Computed properties of TiTaCu6 (Pmm2)

The starting structure is that of TiCu3 (Pmmn), with 1/2 of the Ti replaced by Ta in one ordered arrangement.

How was it computed?
We optimised the atoms and lattice with plane-wave r2SCAN in VASP, keeping the symmetry. For comparison we relaxed it with the machine-learned potential PET-MAD-S 1.6.

Computing times, on virtual CPUs of a shared AMD EPYC server
Method | k-points | One run
r2SCAN (VASP) | 9×7×9 | not given
r2SCAN (GPAW) | 9×7×9 | 4.4 min on 8 CPUs
revTPSS (VASP) | 9×7×9 | not given
PET-MAD-S 1.6 | n/a | under 1 s on 1 CPU
One run is the wall time to compute the 8-atom cell from scratch, at fixed geometry with those k-points, plus any analysis of its bands, orbitals and charges, which differs between methods.

The density of states is a broadened average over interpolated bands, and can be 20% or more from the value at the Fermi level itself. The k-mesh alone can make changes of about 3% in the density of states, so its trend here is hardly resolved.

What does the calculation predict?
Property | r2SCAN | PET-MAD-S 1.6
Formation energy (eV/atom) | 0.004 | −0.004
Volume per atom (Å³) | 12.86 | 12.82
Bulk modulus (GPa) | n/a | 156
Density of states at E_F (states/eV per atom) | 0.45 | n/a

It has no band gap in r2SCAN, and the states at the Fermi level are mainly Cu d, Ti d and Ta d.

What is known of its stability?
At 0 K, PET-MAD-S 1.6 finds no imaginary vibration in a supercell of 64 atoms.

Where are the atoms?
The crystal is orthorhombic (Pmm2). Its primitive cell in POSCAR format:
TiTaCu6
1.0
4.2838 0 0
0 0 -5.5019
0 4.3644 0
Ti Cu Ta
1 6 1
Direct
0.5 0.5 0.6665
0 0.7436 0.8285
0.5 0.7518 0.1718
0.5 0 0.6895
0 0.5 0.3126
0.5 0.2482 0.1718
0 0.2564 0.8285
0 0 0.3308